Ta2VC3 (P4/mmm)

The starting structure is that of TaC (Fm-3m), with 1/3 of the Ta replaced by V in one ordered arrangement.

How was it computed?
We optimised the atoms and lattice with plane-wave r2SCAN in our DFT code, keeping the symmetry. We then ran the hybrid HSE06 (our DFT code) on the result. For comparison we relaxed it with PBEsol (our DFT code).

Computing times, on virtual CPUs of a shared AMD EPYC server
Method | k-points | One run
r2SCAN (our DFT code) | 10×10×3 | 48 s on 1 CPU
r2SCAN (VASP) | 10×10×3 | not given
PBEsol (our DFT code) | 10×10×3 | 28 s on 1 CPU
OFR2 (VASP) | 10×10×3 | not given
r2SCAN+SOC (our DFT code) | 10×10×3 | 98 s on 1 CPU
HSE06 (our DFT code) | 10×10×3 | 72 s on 6 CPUs
HISS (our DFT code) | 10×10×3 | 66 s on 6 CPUs
PBEsol+DMFT (w2dynamics) | 12×12×4 | not given
One run is the wall time to compute the 12-atom cell from scratch, at fixed geometry with those k-points, plus any analysis of its bands, orbitals and charges, which differs between methods. DMFT's k-points and times are for primitive cells, which can have fewer atoms, and one run covers its bands and all the iterations of its loop.

The formation energy's elemental references include diamond-cubic C. HSE06 tends to make a metal's bands too wide and its moments too large, so a GGA is often nearer to measurement. The density of states is a broadened average over interpolated bands, and can be 20% or more from the value at the Fermi level itself.

What does the calculation predict?
Formation energy (eV/atom): r2SCAN gives −0.656, PBEsol gives −0.588
Volume per atom (Å³): r2SCAN gives 10.52, PBEsol gives 10.35
Bulk modulus (GPa): PBEsol gives 331
Density of states within 0.4 eV of E_F (states/eV per atom): r2SCAN gives 0.42, HSE06 gives 0.32, PBEsol gives 0.44
Shear modulus (GPa): PBEsol gives 223
Debye temperature from elasticity (K): PBEsol gives 652

It has no band gap in r2SCAN, and the states at the Fermi level are mainly V d and Ta d. It has none in HSE06 or HISS either. Dynamical mean-field theory (PBEsol+DMFT in w2dynamics; U = 4.9 eV and J = 0.64 eV on V d) describes the paramagnet at 600 K. Such results depend on U and J. The paramagnet is a Fermi liquid. It has a mass enhancement of 1.2 and no large unscreened d moment.

What is known of its stability?
At 0 K, PBEsol finds an imaginary vibration in a supercell of 384 atoms, which may only come from too few k-points.

Where are the atoms?
{"space_group": "P4/mmm (No. 123)", "abc_angstrom": [3.1, 3.1, 13.136], "angles": [90, 90, 90], "sites": [["C", "2g", 0, 0, 0.1705], ["C", "2h", 0.5, 0.5, 0.336], ["C", "1b", 0, 0, 0.5], ["C", "1c", 0.5, 0.5, 0], ["V", "2g", 0, 0, 0.3333], ["Ta", "1a", 0, 0, 0], ["Ta", "2h", 0.5, 0.5, 0.1748], ["Ta", "1d", 0.5, 0.5, 0.5]]}